Relaxed structures: Na3NO3

The amount of F in Na3NO3 was varied, by putting it in place of one O atom (2-fold site) in cells of 28 and 14 atoms. In each cell the atoms and the lattice relaxed.

Na3NO3 (I4cm), relaxed in PBEsol (VASP):
{"group": "I4cm", "cell": {"a": 6.36, "c": 9.11}, "sites": [["N", "4b", 0, 0.5, 0.297], ["Na", "4a", 0, 0, 0.2515], ["Na", "8c", 0.2054, 0.2946, 0.0076], ["O", "4a", 0, 0, 0.4996], ["O", "8c", 0.1192, 0.3808, 0.7214]]}

F substituting for O (2-fold site) in Na3NO3 (I4cm), 8.33% F, spin-polarized, relaxed in PBEsol (VASP):
28
Lattice="-6.4123 0.0378 -0.1317 0.0378 -6.4123 0.1317 0.1869 -0.1869 9.1823" pbc="T T T"
Na -4.877 -4.684 0.041
Na -1.392 -1.795 0.244
O -5.511 -2.532 1.969
O -4 -5.562 2.053
O -0.618 -4.088 2.101
Na -3.078 -3.121 2.223
Na -0.066 -0.109 2.223
F -2.02 -1.168 2.402
N -6.267 -3.295 2.653
N -4.06 -5.502 3.265
Na -4.404 -1.373 4.299
Na -1.776 -5.195 4.431
Na -1.327 -1.86 4.393
O -6.201 -6.405 4.521
O -3.157 -3.361 4.521
Na -5.206 -4.355 4.872
O -0.439 -2.748 6.328
O -3.738 -0.968 6.614
O -2.181 -5.862 6.746
Na -6.219 -0.227 6.7
Na -2.922 -3.38 6.831
O -5.52 -4.042 7.218
N -2.968 -0.22 7.293
N -0.006 -3.181 7.447
Na -4.442 -1.731 9.043
O -6.155 -0.234 8.976
O -2.915 -3.444 9.108
Na -1.419 -5.157 9.175
